Relaxed structures: ZnTiO3

In ZnTiO3, one Zn atom in 8 was replaced by Al, Ga or Au. All runs used one cell of 40 atoms, in which the atoms and the lattice relaxed.

Al substituting for Zn in ZnTiO3 (R3c), 1 in 8, spin-polarized, relaxed in PBEsol (VASP):
{"group": "R3", "cell": {"a": 10.112, "c": 13.731}, "sites": [["Al", "3a", 0, 0, 0.7962], ["O", "9b", 0.0027, 0.814, 0.2317], ["O", "9b", 0.0079, 0.3205, 0.2329], ["O", "9b", 0.0109, 0.692, 0.728], ["O", "9b", 0.0158, 0.8627, 0.8917], ["O", "9b", 0.0199, 0.1641, 0.397], ["O", "9b", 0.1661, 0.4988, 0.4023], ["O", "9b", 0.1732, 0.1522, 0.5615], ["O", "9b", 0.1752, 0.0203, 0.0638], ["Ti", "3a", 0, 0, 0.0012], ["Ti", "3a", 0, 0, 0.4983], ["Ti", "9b", 0.1662, 0.3385, 0.8305], ["Ti", "9b", 0.1684, 0.3389, 0.3328], ["Zn", "3a", 0, 0, 0.2825], ["Zn", "9b", 0.1649, 0.8278, 0.61], ["Zn", "9b", 0.1655, 0.8283, 0.1131]]}

Ga substituting for Zn in ZnTiO3 (R3c), 1 in 8, spin-polarized, relaxed in PBEsol (VASP):
{"group": "R3", "cell": {"a": 10.142, "c": 13.737}, "sites": [["Ga", "3a", 0, 0, 0.7899], ["O", "9b", 0.0022, 0.1759, 0.7331], ["O", "9b", 0.0041, 0.8155, 0.2318], ["O", "9b", 0.007, 0.3191, 0.2323], ["O", "9b", 0.009, 0.691, 0.7292], ["O", "9b", 0.0166, 0.8597, 0.894], ["O", "9b", 0.0187, 0.1629, 0.3972], ["O", "9b", 0.173, 0.1515, 0.5624], ["O", "9b", 0.174, 0.0207, 0.0643], ["Ti", "3a", 0, 0, 0.0002], ["Ti", "3a", 0, 0, 0.499], ["Ti", "9b", 0.1668, 0.8321, 0.3319], ["Ti", "9b", 0.1671, 0.3392, 0.8309], ["Zn", "3a", 0, 0, 0.2822], ["Zn", "9b", 0.1656, 0.8303, 0.6109], ["Zn", "9b", 0.1663, 0.8296, 0.1128]]}

Au substituting for Zn in ZnTiO3 (R3c), 1 in 8, spin-polarized, relaxed in PBEsol (VASP):
{"group": "R3", "cell": {"a": 10.22, "c": 13.783}, "sites": [["Au", "3a", 0, 0, 0.7783], ["O", "9b", 0.0024, 0.6875, 0.7316], ["O", "9b", 0.003, 0.3141, 0.2285], ["O", "9b", 0.0065, 0.8183, 0.2299], ["O", "9b", 0.0091, 0.2065, 0.7255], ["O", "9b", 0.0157, 0.1593, 0.3968], ["O", "9b", 0.0174, 0.8486, 0.9026], ["O", "9b", 0.1686, 0.0209, 0.066], ["O", "9b", 0.1721, 0.1484, 0.564], ["Ti", "3a", 0, 0, 0.0026], ["Ti", "3a", 0, 0, 0.5008], ["Ti", "9b", 0.0051, 0.5041, 0.9984], ["Ti", "9b", 0.1664, 0.8317, 0.833], ["Zn", "3a", 0, 0, 0.2799], ["Zn", "9b", 0.003, 0.4997, 0.2788], ["Zn", "9b", 0.1659, 0.3337, 0.1123]]}
